Relaxed structures: CdZn3Se2Te2

Films of CdZn3Se2Te2 with (11-20) faces were cut to different thicknesses. Each has the bulk's composition, and bare surfaces. Indices refer to the conventional cell of the ordered crystal (P3m1). The in-plane lattice was held at the bulk's, and all atoms relaxed.

CdZn3Se2Te2 (P3m1), relaxed in HSE06:
{"group": "P3m1", "cell": {"a": 4.246, "c": 14.089}, "sites": [["Cd", "1a", 0, 0, 0.2618], ["Se", "1a", 0, 0, 0.4493], ["Se", "1a", 0, 0, 0.9332], ["Te", "1c", "2/3", "1/3", 0.1728], ["Te", "1c", "2/3", "1/3", 0.6898], ["Zn", "1a", 0, 0, 0.7579], ["Zn", "1c", "2/3", "1/3", 0.5008], ["Zn", "1c", "2/3", "1/3", 0.9844]]}

CdZn3Se2Te2 (P3m1), relaxed in r2SCAN+D3(BJ)-ATM:
{"group": "P3m1", "cell": {"a": 4.202, "c": 14.001}, "sites": [["Cd", "1a", 0, 0, 0.2628], ["Se", "1a", 0, 0, 0.4502], ["Se", "1a", 0, 0, 0.9327], ["Te", "1c", "2/3", "1/3", 0.1713], ["Te", "1c", "2/3", "1/3", 0.6898], ["Zn", "1a", 0, 0, 0.758], ["Zn", "1c", "2/3", "1/3", 0.5014], ["Zn", "1c", "2/3", "1/3", 0.9837]]}

The (11-20) surface of CdZn3Se2Te2 (P3m1), 4.2 Å film, relaxed in HSE06:
16
Lattice="14.0889 0 0 0 7.3551 0 0 0 15.0954" pbc="T T F"
Te 11.728 6.111 5.99
Te 4.487 6.029 6.217
Se 7.959 3.746 6.533
Se 1.028 3.73 6.553
Zn 14.052 5.817 7.114
Zn 6.879 5.79 7.196
Zn 3.308 3.978 7.271
Cd 10.437 4.026 7.271
Zn 3.308 0.3 7.824
Cd 10.437 0.348 7.825
Zn 6.879 2.113 7.899
Zn 14.052 2.139 7.981
Se 1.028 0.053 8.543
Se 7.959 0.068 8.563
Te 4.487 2.352 8.878
Te 11.728 2.434 9.105

The (11-20) surface of CdZn3Se2Te2 (P3m1), 4.2 Å film, relaxed in PBEsol:
16
Lattice="13.9494 0 0 0 7.2573 0 0 0 15.0954" pbc="T T F"
Te 11.621 6.012 5.986
Te 4.444 5.935 6.219
Se 1.019 3.687 6.54
Se 7.879 3.711 6.521
Zn 13.911 5.751 7.128
Zn 6.808 5.73 7.211
Zn 3.271 3.915 7.286
Cd 10.332 3.965 7.297
Zn 3.271 0.286 7.81
Cd 10.332 0.337 7.798
Zn 6.808 2.101 7.884
Zn 13.911 2.122 7.967
Se 1.019 0.059 8.555
Se 7.879 0.082 8.574
Te 4.444 2.307 8.876
Te 11.621 2.384 9.11

The (11-20) surface of CdZn3Se2Te2 (P3m1), 4.2 Å film, relaxed in r2SCAN:
16
Lattice="14.0536 0 0 0 7.3152 0 0 0 15.0954" pbc="T T F"
Te 11.712 6.078 5.974
Te 4.474 5.988 6.224
Se 7.936 3.728 6.545
Se 1.026 3.71 6.565
Zn 14.015 5.787 7.111
Zn 6.854 5.759 7.201
Zn 3.295 3.952 7.28
Cd 10.415 4.012 7.289
Zn 3.295 0.295 7.815
Cd 10.415 0.354 7.806
Zn 6.854 2.102 7.894
Zn 14.015 2.13 7.984
Se 1.026 0.052 8.53
Se 7.936 0.07 8.55
Te 4.474 2.331 8.872
Te 11.712 2.42 9.121

The (11-20) surface of CdZn3Se2Te2 (P3m1), 4.2 Å film, relaxed in r2SCAN+D3(BJ)-ATM:
16
Lattice="14.001 0 0 0 7.278 0 0 0 15.0954" pbc="T T F"
Te 11.669 6.065 5.965
Te 4.456 5.969 6.213
Se 1.02 3.678 6.548
Se 7.906 3.694 6.528
Zn 13.963 5.754 7.109
Zn 6.83 5.724 7.197
Zn 3.282 3.934 7.272
Cd 10.378 3.998 7.281
Zn 3.282 0.295 7.823
Cd 10.378 0.359 7.815
Zn 6.83 2.085 7.898
Zn 13.963 2.115 7.987
Se 1.02 0.039 8.548
Se 7.906 0.055 8.567
Te 4.456 2.33 8.882
Te 11.669 2.426 9.13

The (11-20) surface of CdZn3Se2Te2 (P3m1), 6.3 Å film, relaxed in HSE06:
24
Lattice="14.0889 0 0 0 7.3551 0 0 0 17.1908" pbc="T T F"
Te 11.682 6.351 6.072
Te 4.417 6.253 6.279
Se 0.971 3.622 6.5
Se 7.817 3.594 6.48
Cd 10.34 4.06 6.735
Zn 3.285 4.04 6.922
Zn 6.84 5.724 7.015
Zn 14.039 5.752 6.965
Te 4.465 2.396 8.595
Zn 0.313 2.5 8.595
Zn 7.205 2.475 8.595
Te 11.684 2.474 8.595
Zn 3.52 7.221 8.595
Cd 10.672 7.197 8.595
Se 0.979 7.325 8.595
Se 7.921 7.303 8.595
Zn 6.84 5.724 10.176
Zn 14.039 5.752 10.226
Zn 3.285 4.04 10.269
Cd 10.34 4.06 10.456
Se 0.971 3.622 10.691
Se 7.817 3.594 10.711
Te 4.417 6.253 10.912
Te 11.682 6.351 11.119

The (11-20) surface of CdZn3Se2Te2 (P3m1), 6.3 Å film, relaxed in PBEsol:
24
Lattice="13.9494 0 0 0 7.2573 0 0 0 17.1908" pbc="T T F"
Te 11.578 6.276 6.087
Te 4.375 6.173 6.299
Se 7.734 3.543 6.493
Se 0.965 3.571 6.514
Cd 10.233 4.025 6.801
Zn 3.25 3.996 6.983
Zn 13.894 5.67 7.018
Zn 6.762 5.642 7.069
Te 4.431 2.338 8.595
Te 11.583 2.411 8.595
Zn 0.311 2.481 8.595
Zn 7.131 2.457 8.595
Zn 3.48 7.099 8.595
Cd 10.559 7.06 8.595
Se 0.979 7.249 8.595
Se 7.848 7.229 8.595
Zn 6.762 5.642 10.121
Zn 3.25 3.996 10.208
Zn 13.894 5.67 10.173
Cd 10.233 4.025 10.389
Se 7.734 3.543 10.698
Se 0.965 3.571 10.676
Te 4.375 6.173 10.892
Te 11.578 6.276 11.104

The (11-20) surface of CdZn3Se2Te2 (P3m1), 6.3 Å film, relaxed in r2SCAN:
24
Lattice="14.0536 0 0 0 7.3152 0 0 0 17.1908" pbc="T T F"
Te 11.673 6.322 6.066
Te 4.406 6.214 6.289
Se 0.976 3.606 6.514
Se 7.788 3.577 6.492
Cd 10.309 4.051 6.759
Zn 3.274 4.022 6.957
Zn 6.81 5.688 7.047
Zn 14.004 5.717 6.992
Te 4.456 2.369 8.595
Zn 0.311 2.491 8.595
Zn 7.179 2.465 8.595
Te 11.666 2.452 8.595
Cd 10.649 7.135 8.595
Zn 3.506 7.169 8.595
Se 0.982 7.294 8.595
Se 7.901 7.271 8.595
Zn 6.81 5.688 10.143
Zn 3.274 4.022 10.234
Zn 14.004 5.717 10.198
Cd 10.309 4.051 10.432
Se 0.976 3.606 10.677
Se 7.788 3.577 10.699
Te 4.406 6.214 10.902
Te 11.673 6.322 11.125

The (11-20) surface of CdZn3Se2Te2 (P3m1), 6.3 Å film, relaxed in r2SCAN+D3(BJ)-ATM:
24
Lattice="14.001 0 0 0 7.278 0 0 0 17.1908" pbc="T T F"
Te 11.627 6.306 6.063
Te 4.388 6.194 6.287
Se 7.756 3.546 6.489
Se 0.97 3.577 6.512
Cd 10.271 4.034 6.758
Zn 3.262 4.004 6.956
Zn 6.785 5.656 7.047
Zn 13.95 5.687 6.992
Te 4.442 2.361 8.595
Zn 7.157 2.444 8.595
Te 11.625 2.446 8.595
Zn 0.312 2.473 8.595
Zn 3.494 7.134 8.595
Cd 10.612 7.098 8.595
Se 7.875 7.23 8.595
Se 0.979 7.254 8.595
Zn 6.785 5.656 10.144
Zn 3.262 4.004 10.235
Zn 13.95 5.687 10.199
Cd 10.271 4.034 10.433
Se 7.756 3.546 10.702
Se 0.97 3.577 10.679
Te 4.388 6.194 10.904
Te 11.627 6.306 11.128

The (11-20) surface of CdZn3Se2Te2 (P3m1), 8.4 Å film, relaxed in HSE06:
32
Lattice="14.0889 0 0 0 7.3551 0 0 0 19.2862" pbc="T T F"
Te 11.703 6.276 5.887
Te 4.405 6.212 6.19
Se 7.81 3.648 6.548
Se 0.958 3.658 6.58
Cd 10.336 4.098 6.837
Zn 3.265 4.071 7.035
Zn 13.98 5.771 7.032
Zn 6.773 5.744 7.112
Cd 10.573 7.261 8.259
Zn 3.48 7.27 8.415
Zn 7.162 2.449 8.573
Zn 0.264 2.457 8.583
Te 11.655 2.458 8.64
Se 0.972 7.343 8.592
Se 7.89 7.337 8.602
Te 4.443 2.4 8.653
Te 4.443 6.078 10.633
Te 11.655 6.135 10.646
Se 0.972 3.665 10.694
Se 7.89 3.66 10.684
Zn 0.264 6.134 10.703
Zn 7.162 6.127 10.713
Zn 3.48 3.592 10.871
Cd 10.573 3.584 11.027
Zn 6.773 2.067 12.174
Zn 3.265 0.394 12.251
Zn 13.98 2.094 12.254
Cd 10.336 0.42 12.449
Se 0.958 7.336 12.706
Se 7.81 7.326 12.738
Te 4.405 2.535 13.096
Te 11.703 2.599 13.4

The (11-20) surface of CdZn3Se2Te2 (P3m1), 8.4 Å film, relaxed in PBEsol:
32
Lattice="13.9494 0 0 0 7.2573 0 0 0 19.2862" pbc="T T F"
Te 11.601 6.191 5.897
Te 4.358 6.133 6.218
Se 0.948 3.605 6.622
Se 7.732 3.6 6.591
Cd 10.232 4.075 6.934
Zn 3.229 4.032 7.105
Zn 13.831 5.693 7.082
Zn 6.69 5.666 7.166
Cd 10.464 7.136 8.253
Zn 3.446 7.154 8.433
Se 0.97 0 8.599
Se 7.814 0 8.609
Zn 0.262 2.43 8.618
Zn 7.089 2.429 8.607
Te 4.405 2.353 8.673
Te 11.549 2.402 8.673
Te 4.405 5.981 10.614
Te 11.549 6.031 10.613
Se 0.97 3.629 10.687
Se 7.814 3.628 10.677
Zn 0.262 6.059 10.668
Zn 7.089 6.057 10.679
Zn 3.446 3.525 10.853
Cd 10.464 3.507 11.033
Zn 6.69 2.037 12.12
Zn 3.229 0.403 12.181
Zn 13.831 2.065 12.204
Cd 10.232 0.446 12.352
Se 0.948 7.233 12.664
Se 7.732 7.229 12.695
Te 4.358 2.504 13.068
Te 11.601 2.562 13.389

The (11-20) surface of CdZn3Se2Te2 (P3m1), 8.4 Å film, relaxed in r2SCAN:
32
Lattice="14.0536 0 0 0 7.3152 0 0 0 19.2862" pbc="T T F"
Te 11.696 6.243 5.874
Te 4.39 6.176 6.205
Se 0.961 3.64 6.612
Se 7.785 3.633 6.578
Cd 10.309 4.098 6.876
Zn 3.253 4.057 7.071
Zn 6.741 5.711 7.14
Zn 13.943 5.739 7.054
Cd 10.545 7.204 8.247
Zn 3.47 7.219 8.426
Zn 0.264 2.444 8.605
Zn 7.137 2.44 8.593
Se 0.975 7.307 8.591
Se 7.866 7.304 8.601
Te 4.432 2.378 8.657
Te 11.636 2.435 8.651
Te 4.432 6.036 10.63
Te 11.636 6.092 10.636
Se 0.975 3.65 10.695
Se 7.866 3.647 10.686
Zn 0.264 6.102 10.682
Zn 7.137 6.098 10.694
Zn 3.47 3.561 10.86
Cd 10.545 3.546 11.039
Zn 6.741 2.053 12.146
Zn 3.253 0.4 12.215
Zn 13.943 2.082 12.233
Cd 10.309 0.44 12.41
Se 0.961 7.297 12.674
Se 7.785 7.29 12.708
Te 4.39 2.519 13.081
Te 11.696 2.586 13.412

The (11-20) surface of CdZn3Se2Te2 (P3m1), 8.4 Å film, relaxed in r2SCAN+D3(BJ)-ATM:
32
Lattice="14.001 0 0 0 7.278 0 0 0 19.2862" pbc="T T F"
Te 11.652 6.224 5.873
Te 4.372 6.155 6.204
Se 0.955 3.612 6.612
Se 7.754 3.604 6.578
Cd 10.271 4.081 6.885
Zn 3.241 4.04 7.077
Zn 6.714 5.679 7.145
Zn 13.888 5.709 7.059
Cd 10.504 7.168 8.247
Zn 3.457 7.183 8.428
Zn 0.265 2.428 8.608
Zn 7.112 2.423 8.596
Se 0.973 7.268 8.596
Se 7.838 7.264 8.606
Te 4.418 2.368 8.663
Te 11.594 2.426 8.659
Te 4.418 6.007 10.623
Te 11.594 6.065 10.627
Se 0.973 3.629 10.69
Se 7.838 3.625 10.68
Zn 0.265 6.067 10.678
Zn 7.112 6.062 10.69
Zn 3.457 3.544 10.858
Cd 10.504 3.529 11.039
Zn 6.714 2.04 12.141
Zn 3.241 0.401 12.209
Zn 13.888 2.07 12.227
Cd 10.271 0.442 12.401
Se 7.754 7.243 12.708
Se 0.955 7.251 12.674
Te 4.372 2.516 13.082
Te 11.652 2.585 13.413

The (11-20) surface of CdZn3Se2Te2 (P3m1), 10.5 Å film, relaxed in HSE06:
40
Lattice="14.0889 0 0 0 7.3551 0 0 0 21.3816" pbc="T T F"
Te 11.697 6.324 5.895
Te 4.391 6.25 6.221
Se 0.94 3.668 6.583
Se 7.773 3.652 6.558
Cd 10.3 4.121 6.7
Zn 3.25 4.088 6.975
Zn 13.961 5.776 7.049
Zn 6.754 5.751 7.135
Cd 10.558 7.243 8.308
Te 11.67 2.443 8.42
Zn 3.459 7.27 8.47
Te 4.436 2.393 8.551
Zn 0.265 2.463 8.604
Zn 7.136 2.454 8.603
Se 0.956 7.343 8.633
Se 7.877 7.342 8.636
Zn 3.485 3.621 10.691
Cd 10.523 3.578 10.691
Se 0.986 3.659 10.691
Se 7.856 3.653 10.691
Zn 0.233 6.1 10.691
Te 4.425 6.11 10.691
Zn 7.134 6.103 10.691
Te 11.638 6.151 10.691
Se 0.956 7.343 12.748
Se 7.877 7.342 12.745
Te 4.436 2.393 12.83
Zn 0.265 2.463 12.778
Zn 7.136 2.454 12.778
Zn 3.459 7.27 12.912
Te 11.67 2.443 12.961
Cd 10.558 7.243 13.074
Zn 6.754 5.751 14.247
Zn 13.961 5.776 14.333
Zn 3.25 4.088 14.406
Cd 10.3 4.121 14.681
Se 0.94 3.668 14.798
Se 7.773 3.652 14.824
Te 4.391 6.25 15.161
Te 11.697 6.324 15.487

The (11-20) surface of CdZn3Se2Te2 (P3m1), 10.5 Å film, relaxed in PBEsol:
40
Lattice="13.9494 0 0 0 7.2573 0 0 0 21.3816" pbc="T T F"
Te 11.596 6.251 5.931
Te 4.347 6.174 6.267
Se 0.93 3.616 6.631
Se 7.688 3.603 6.605
Cd 10.191 4.101 6.802
Zn 3.212 4.049 7.057
Zn 13.813 5.697 7.12
Zn 6.673 5.672 7.211
Cd 10.446 7.119 8.329
Te 11.567 2.391 8.445
Zn 3.422 7.156 8.501
Te 4.397 2.347 8.58
Zn 0.264 2.435 8.64
Zn 7.06 2.429 8.637
Se 7.799 0 8.669
Se 0.951 7.255 8.667
Cd 10.42 3.514 10.691
Se 0.988 3.614 10.691
Zn 3.457 3.567 10.691
Se 7.779 3.61 10.691
Zn 0.234 6.013 10.691
Te 4.387 6.024 10.691
Zn 7.061 6.019 10.691
Te 11.534 6.063 10.691
Se 7.799 0 12.712
Zn 0.264 2.435 12.742
Zn 7.06 2.429 12.744
Se 0.951 7.255 12.715
Te 4.397 2.347 12.802
Te 11.567 2.391 12.936
Zn 3.422 7.156 12.88
Cd 10.446 7.119 13.053
Zn 6.673 5.672 14.171
Zn 3.212 4.049 14.324
Zn 13.813 5.697 14.261
Cd 10.191 4.101 14.579
Se 0.93 3.616 14.751
Se 7.688 3.603 14.776
Te 4.347 6.174 15.115
Te 11.596 6.251 15.451

The (11-20) surface of CdZn3Se2Te2 (P3m1), 10.5 Å film, relaxed in r2SCAN:
40
Lattice="14.0536 0 0 0 7.3152 0 0 0 21.3816" pbc="T T F"
Te 11.693 6.294 5.891
Te 4.379 6.215 6.242
Se 7.747 3.638 6.589
Se 0.946 3.652 6.614
Cd 10.272 4.121 6.739
Zn 3.239 4.074 7.019
Zn 13.927 5.745 7.081
Zn 6.724 5.719 7.175
Cd 10.528 7.187 8.303
Te 11.654 2.422 8.424
Zn 3.446 7.222 8.483
Te 4.424 2.372 8.563
Zn 7.108 2.444 8.621
Zn 0.266 2.45 8.622
Se 0.957 7.307 8.648
Se 7.852 7.308 8.651
Cd 10.491 3.543 10.691
Se 0.99 3.639 10.691
Zn 3.476 3.596 10.691
Se 7.828 3.636 10.691
Zn 0.231 6.063 10.691
Te 4.412 6.072 10.691
Zn 7.107 6.07 10.691
Te 11.617 6.114 10.691
Se 0.957 7.307 12.733
Se 7.852 7.308 12.731
Te 4.424 2.372 12.818
Zn 7.108 2.444 12.761
Zn 0.266 2.45 12.76
Zn 3.446 7.222 12.898
Te 11.654 2.422 12.957
Cd 10.528 7.187 13.078
Zn 6.724 5.719 14.207
Zn 13.927 5.745 14.301
Zn 3.239 4.074 14.362
Cd 10.272 4.121 14.642
Se 7.747 3.638 14.793
Se 0.946 3.652 14.767
Te 4.379 6.215 15.139
Te 11.693 6.294 15.49

The (11-20) surface of CdZn3Se2Te2 (P3m1), 10.5 Å film, relaxed in r2SCAN+D3(BJ)-ATM:
40
Lattice="14.001 0 0 0 7.278 0 0 0 21.3816" pbc="T T F"
Te 11.649 6.275 5.896
Te 4.361 6.195 6.247
Se 0.94 3.624 6.62
Se 7.715 3.61 6.594
Cd 10.234 4.104 6.75
Zn 3.228 4.056 7.027
Zn 13.872 5.714 7.09
Zn 6.697 5.688 7.183
Cd 10.488 7.149 8.311
Te 11.613 2.413 8.435
Zn 3.433 7.186 8.491
Zn 0.267 2.434 8.63
Te 4.41 2.363 8.572
Zn 7.083 2.426 8.629
Se 0.954 7.267 8.657
Se 7.824 7.269 8.659
Cd 10.447 3.527 10.691
Se 0.988 3.62 10.691
Zn 3.463 3.581 10.691
Se 7.797 3.616 10.691
Zn 0.231 6.027 10.691
Te 4.398 6.044 10.691
Zn 7.081 6.035 10.691
Te 11.576 6.087 10.691
Se 0.954 7.267 12.725
Se 7.824 7.269 12.722
Zn 0.267 2.434 12.751
Te 4.41 2.363 12.809
Zn 7.083 2.426 12.753
Te 11.613 2.413 12.947
Zn 3.433 7.186 12.89
Cd 10.488 7.149 13.071
Zn 6.697 5.688 14.198
Zn 13.872 5.714 14.291
Zn 3.228 4.056 14.354
Cd 10.234 4.104 14.632
Se 0.94 3.624 14.762
Se 7.715 3.61 14.787
Te 4.361 6.195 15.135
Te 11.649 6.275 15.486
